Relaxed structures: MgZn3S4

In MgZn3S4, every Mg atom was replaced by Be, Hg or Pb. Each began in the structure of MgZn3S4, and the atoms and the lattice relaxed within its symmetry.

MgZn3S4 (P-43m), relaxed in MS2 (GPAW):
{"group": "P-43m", "cell": {"a": 5.459}, "sites": [["Mg", "1a", 0, 0, 0], ["S", "4e", 0.2561, 0.2561, 0.2561], ["Zn", "3c", 0, 0.5, 0.5]]}

BeZn3S4 (P-43m), relaxed in MS2 (GPAW):
{"group": "P-43m", "cell": {"a": 5.259}, "sites": [["Be", "1a", 0, 0, 0], ["S", "4e", 0.2351, 0.2351, 0.2351], ["Zn", "3c", 0, 0.5, 0.5]]}

HgZn3S4 (P-43m), relaxed in MS2 (GPAW):
{"group": "P-43m", "cell": {"a": 5.527}, "sites": [["Hg", "1a", 0, 0, 0], ["S", "4e", 0.2646, 0.2646, 0.2646], ["Zn", "3c", 0, 0.5, 0.5]]}

PbZn3S4 (P-43m), relaxed in MS2 (GPAW):
{"group": "P-43m", "cell": {"a": 5.69}, "sites": [["Pb", "1a", 0, 0, 0], ["S", "4e", 0.279, 0.279, 0.279], ["Zn", "3c", 0, 0.5, 0.5]]}
